Relaxed structures: SrSbBr

Films of SrSbBr with (100) faces were cut to different thicknesses. Each has the bulk's composition, and bare surfaces. Indices refer to the conventional cell of the ordered crystal (Fdd2). The in-plane lattice was held at the bulk's, and all atoms relaxed.

The (100) surface of SrSbBr (Fdd2), 3.7 Å film, relaxed in PBEsol (GPAW) (doubtful: the cells may differ in a second way, such as a distortion that only some of them made, so their differences needn't come from the stated change):
9
Lattice="9.4633 0.0042 0 -3.9557 8.5969 0 0 0 15.4719" pbc="T T F"
Br 1.702 3.46 5.941
Sb 6.226 0.561 6.28
Sr 3.707 2.174 7.736
Sr -0.851 2.566 7.735
Br -1.446 5.474 7.736
Sr 1.444 6.15 7.737
Sb 4.312 7.851 7.736
Sb 6.226 0.562 9.192
Br 1.7 3.457 9.531

The (100) surface of SrSbBr (Fdd2), 4.9 Å film, relaxed in PBEsol (GPAW) (doubtful: the cells may differ in a second way, such as a distortion that only some of them made, so their differences needn't come from the stated change):
12
Lattice="9.4633 0.0042 0 -3.9557 8.5969 0 0 0 16.7079" pbc="T T F"
Br 0.636 2.037 6.552
Sb 5.062 6.14 6.931
Br 1.116 8.157 6.879
Sb 4.936 3.466 7.093
Sr 1.978 5.025 7.123
Sr 7.527 0.982 8.172
Sr 2.795 0.979 8.536
Sb 0.204 3.464 9.615
Sr 6.71 5.027 9.585
Sb 0.33 6.138 9.776
Br -3.616 8.154 9.828
Br 5.368 2.039 10.156

The (100) surface of SrSbBr (Fdd2), 6.2 Å film, relaxed in PBEsol (GPAW) (doubtful: the cells may differ in a second way, such as a distortion that only some of them made, so their differences needn't come from the stated change):
15
Lattice="9.4633 0.0042 0 -3.9557 8.5969 0 0 0 17.9439" pbc="T T F"
Br -1.461 4.403 6.92
Sb 5.142 0.39 6.991
Sb 3.632 7.918 7.052
Br 1.673 2.177 7.356
Sr 1.411 5.219 7.625
Sr 6.348 6.733 8.026
Sr -0.973 2.139 8.972
Br 4.445 4.734 8.972
Sb -0.304 7.775 8.972
Sr 3.425 2.168 9.918
Sr 2.735 7.286 10.319
Br 5.607 8.321 10.587
Sb 1.213 4.14 10.892
Br 6.23 1.639 11.024
Sb -0.782 5.914 10.953
